Relaxed structures: MgPb3Se2Te2

In MgPb3Se2Te2, every Mg atom was replaced by Zn, Cd or Hg. Each began in the structure of MgPb3Se2Te2, and the atoms and the lattice relaxed within its symmetry.

ZnPb3Se2Te2 (R3m), unstable to distortion according to a learned potential, relaxed in HSE06 (VASP):
{"group": "R3m", "cell": {"a": 4.341, "c": 44.4}, "sites": [["Pb", "3a", 0, 0, 0.2602], ["Pb", "3a", 0, 0, 0.5007], ["Pb", "3a", 0, 0, 0.7511], ["Se", "3a", 0, 0, 0.1184], ["Se", "3a", 0, 0, 0.6276], ["Te", "3a", 0, 0, 0.3621], ["Te", "3a", 0, 0, 0.8738], ["Zn", "3a", 0, 0, 0.006]]}

ZnPb3Se2Te2 (R3m), unstable to distortion according to a learned potential, relaxed in r2SCAN (VASP):
{"group": "R3m", "cell": {"a": 4.344, "c": 44.694}, "sites": [["Pb", "3a", 0, 0, 0.2489], ["Pb", "3a", 0, 0, 0.4993], ["Pb", "3a", 0, 0, 0.7397], ["Se", "3a", 0, 0, 0.3724], ["Se", "3a", 0, 0, 0.8817], ["Te", "3a", 0, 0, 0.1262], ["Te", "3a", 0, 0, 0.6381], ["Zn", "3a", 0, 0, 0.9936]]}

CdPb3Se2Te2 (R3m), relaxed in HSE06 (VASP):
{"group": "R3m", "cell": {"a": 4.402, "c": 43.012}, "sites": [["Cd", "3a", 0, 0, 0.9978], ["Pb", "3a", 0, 0, 0.2557], ["Pb", "3a", 0, 0, 0.4973], ["Pb", "3a", 0, 0, 0.7497], ["Se", "3a", 0, 0, 0.1234], ["Se", "3a", 0, 0, 0.6299], ["Te", "3a", 0, 0, 0.3698], ["Te", "3a", 0, 0, 0.8764]]}

HgPb3Se2Te2 (R3m), unstable to distortion according to a learned potential, relaxed in PBEsol (VASP):
{"group": "R3m", "cell": {"a": 4.381, "c": 42.327}, "sites": [["Hg", "3a", 0, 0, 0.9988], ["Pb", "3a", 0, 0, 0.2564], ["Pb", "3a", 0, 0, 0.4976], ["Pb", "3a", 0, 0, 0.7501], ["Se", "3a", 0, 0, 0.1228], ["Se", "3a", 0, 0, 0.6287], ["Te", "3a", 0, 0, 0.3696], ["Te", "3a", 0, 0, 0.8761]]}

HgPb3Se2Te2 (R3m), unstable to distortion according to a learned potential, relaxed in r2SCAN (VASP):
{"group": "R3m", "cell": {"a": 4.445, "c": 43.351}, "sites": [["Hg", "3a", 0, 0, 0.9981], ["Pb", "3a", 0, 0, 0.2485], ["Pb", "3a", 0, 0, 0.5009], ["Pb", "3a", 0, 0, 0.7423], ["Se", "3a", 0, 0, 0.3734], ["Se", "3a", 0, 0, 0.8792], ["Te", "3a", 0, 0, 0.1256], ["Te", "3a", 0, 0, 0.6319]]}

CdPb3Se2Te2 (R3m), held on the lattice of MgPb3Se2Te2, relaxed in HSE06 (VASP):
{"group": "R3m", "cell": {"a": 4.358, "c": 43.266}, "sites": [["Cd", "3a", 0, 0, 0.9974], ["Pb", "3a", 0, 0, 0.2555], ["Pb", "3a", 0, 0, 0.4971], ["Pb", "3a", 0, 0, 0.7494], ["Se", "3a", 0, 0, 0.1236], ["Se", "3a", 0, 0, 0.6303], ["Te", "3a", 0, 0, 0.37], ["Te", "3a", 0, 0, 0.8766]]}

CdPb3Se2Te2 (R3m), held on the lattice of MgPb3Se2Te2, relaxed in PBEsol (VASP):
{"group": "R3m", "cell": {"a": 4.328, "c": 42.737}, "sites": [["Cd", "3a", 0, 0, 0.0025], ["Pb", "3a", 0, 0, 0.2504], ["Pb", "3a", 0, 0, 0.5029], ["Pb", "3a", 0, 0, 0.7443], ["Se", "3a", 0, 0, 0.3696], ["Se", "3a", 0, 0, 0.8766], ["Te", "3a", 0, 0, 0.1233], ["Te", "3a", 0, 0, 0.6304]]}

CdPb3Se2Te2 (R3m), held on the lattice of MgPb3Se2Te2, relaxed in r2SCAN (VASP):
{"group": "R3m", "cell": {"a": 4.368, "c": 43.437}, "sites": [["Cd", "3a", 0, 0, 0.9976], ["Pb", "3a", 0, 0, 0.2556], ["Pb", "3a", 0, 0, 0.4971], ["Pb", "3a", 0, 0, 0.7495], ["Se", "3a", 0, 0, 0.1235], ["Se", "3a", 0, 0, 0.6303], ["Te", "3a", 0, 0, 0.3699], ["Te", "3a", 0, 0, 0.8766]]}
